Crystal record: Ni2Cu4Al7Sn (Pm)

Ni2Cu4Al7Sn was modelled from NiCu2Sn4 (R-3m) by replacing 87.5% of the Sn by Sb in an ordered pattern, then replacing Sb by Al.

VASP relaxed the cell in r2SCAN, with PBE PAW potentials (Al, Ni, Cu, Sn_d), a 500 eV cutoff, Gaussian smearing of 0.1 eV. A copy was also relaxed with the machine-learned potential MACE-MPA-0.

Computing times, on virtual CPUs of a shared Intel Xeon server
Method | k-points | One run
r2SCAN (VASP) | 7×4×3 | not given
r2SCAN (GPAW) | 7×4×3 | 13 min on 8 CPUs
mBEEF (VASP) | 7×4×3 | not given
MACE-MPA-0 | n/a | under 1 s on 1 CPU
One run is the wall time to compute the 14-atom cell from scratch, at fixed geometry with those k-points, plus any analysis of its bands, orbitals and charges, which differs between methods.

An atom moved by 1.1 Å as the cell relaxed, so its bonds may not be those that it was built with. The cell's proportions changed by 52% as it relaxed. The properties listed below are for a state with no moment on Ni. The density of states is a broadened average over interpolated bands, and can be 20% or more from the value at the Fermi level itself.

The crystal is monoclinic (Pm). Its primitive cell in fractional coordinates:
a, b, c = 4.042, 5.108, 10.025 Å; α, β, γ = 105.6°, 90°, 90°
Ni 0 0.9363 0.047
Ni 0.5 0.5552 0.9567
Cu 0 0.1279 0.8066
Cu 0.5 0.3458 0.697
Cu 0 0.1623 0.3042
Cu 0.5 0.3875 0.2002
Al 0 0.6791 0.3495
Al 0.5 0.3472 0.4363
Al 0 0.1454 0.5532
Al 0.5 0.055 0.9473
Al 0 0.6317 0.8212
Al 0.5 0.8675 0.1854
Al 0 0.4412 0.0597
Sn 0.5 0.8179 0.6358

Property | r2SCAN | MACE-MPA-0
Formation energy (eV/atom) | −0.232 | −0.230
Volume per atom (Å³) | 14.24 | 14.56
Bulk modulus (GPa) | n/a | 100
Density of states within 0.4 eV of E_F (states/eV per atom) | 0.27 | n/a

It has no band gap in r2SCAN.

At 0 K, MACE-MPA-0 finds no imaginary vibration in a supercell of 56 atoms.